Crystal record: MgTiO3 (Imma)

This crystal was modelled from ZnTiO3 (Imma; itself made from CaTiO3 by substitution) by replacing Zn by Mg.

How was it computed?
GPAW relaxed the cell in PBEsol, with GPAW's PBE PAW data sets, plane waves to 800 eV, Gaussian smearing of 0.02 eV. That geometry also served for PBEsol+U (VASP; U = 4.2 eV on Ti d, U = 4 eV on Mn d, U = 5 eV on Zn d). A copy was also relaxed with the machine-learned potential CHGNet 0.3.0.

Computing times, on virtual CPUs of a shared server
Method | k-points | One run
PBEsol (GPAW) | 6×6×6 | 4.9 min on 2 CPUs
PBEsol+U (VASP) | 6×6×6 | not given
CHGNet 0.3.0 | n/a | under 1 s on 1 CPU
One run is the wall time to compute the 10-atom cell from scratch, at fixed geometry with those k-points, plus any analysis of its bands, orbitals and charges, which differs between methods.

A machine-learned potential finds that this structure, once disturbed, distorts and gains at least 23 meV per atom.

Where are the atoms?
The crystal is orthorhombic, Imma (No. 74), with a = 5.388 Å, b = 7.410 Å, c = 5.078 Å. Its sites are O 8g (1/4, 0.076, 1/4), 4e (0, 1/4, 0.645); Ti 4b (0, 0, 1/2); Mg 4e (0, 1/4, 0.042).

What is known of its stability?
At 0 K, CHGNet 0.3.0 finds it unstable, with imaginary vibration at the zone centre (down to 209i cm⁻¹).

What does the calculation predict?
Property | Method and value
Band gap (eV) | PBEsol gives 1.93, PBEsol+U gives 2.53
Formation energy (eV/atom) | PBEsol gives −2.911
Volume per atom (Å³) | PBEsol gives 10.14, CHGNet 0.3.0 gives 10.43
Bulk modulus (GPa) | CHGNet 0.3.0 gives 183
Harmonic-mean electron mass (m_e) | PBEsol+U gives 0.937

In PBEsol the gap is direct; the valence edge is mainly O p; the conduction edge is mainly Ti d.

What has been measured?
A sample of this composition has been made, with a cell that fits R-3 (Sánchez-Zambrano et al., 2022).